Relaxed structures: Ta2O5

Films of Ta2O5 with (010) faces were cut to different thicknesses. Each has the bulk's composition, and bare surfaces. The in-plane lattice was held at the bulk's, and all atoms relaxed.

Ta2O5 (Pmmn), relaxed in PBE (VASP):
{"group": "Pmmn", "origin": 2, "cell": {"a": 3.87, "b": 13.126, "c": 3.905}, "sites": [["O", "2a", 0.25, 0.25, 0.9947], ["O", "4e", 0.25, 0.1017, 0.4922], ["O", "4e", 0.25, 0.5649, 0.0024], ["Ta", "4e", 0.25, 0.1042, 0.9746]]}

The (010) surface of Ta2O5 (Pmmn), 6.6 Å film, relaxed in PBE (VASP):
7
Lattice="3.9052 0 0 0 3.8697 0 0 0 17.8585" pbc="T T F"
O 3.869 0 6.644
O 1.914 1.935 6.707
Ta 3.854 1.935 7.038
O 3.858 1.935 8.929
Ta 3.854 1.935 10.82
O 3.869 0 11.214
O 1.914 1.935 11.151

The (010) surface of Ta2O5 (Pmmn), 13.1 Å film, relaxed in PBE (VASP):
14
Lattice="3.9052 0 0 0 3.8697 0 0 0 24.4217" pbc="T T F"
O 0.023 0 6.672
O 1.968 1.935 6.681
Ta 3.891 1.935 7.037
O 3.892 1.935 8.929
Ta 3.809 1.935 10.842
O 1.925 1.935 10.865
O 3.896 0 11.37
O 0.009 1.935 13.052
Ta 0.096 0 13.579
O 1.981 0 13.556
O 0.013 0 15.492
Ta 0.014 0 17.385
O 1.938 0 17.741
O 3.883 1.935 17.749

The (010) surface of Ta2O5 (Pmmn), 19.7 Å film, relaxed in PBE (VASP):
21
Lattice="3.9052 0 0 0 3.8697 0 0 0 30.9848" pbc="T T F"
O 0.005 0 6.67
O 1.95 1.935 6.679
Ta 3.872 1.935 7.035
O 3.875 1.935 8.927
Ta 3.794 1.935 10.839
O 1.909 1.935 10.865
O 3.881 0 11.363
O 3.898 1.935 13.057
O 1.967 0 13.547
Ta 0.082 0 13.577
O 0.004 0 15.492
Ta 0.082 0 17.408
O 1.967 0 17.438
O 3.898 1.935 17.928
O 3.881 0 19.621
O 1.909 1.935 20.12
Ta 3.794 1.935 20.145
O 3.875 1.935 22.058
Ta 3.872 1.935 23.95
O 0.005 0 24.315
O 1.95 1.935 24.306
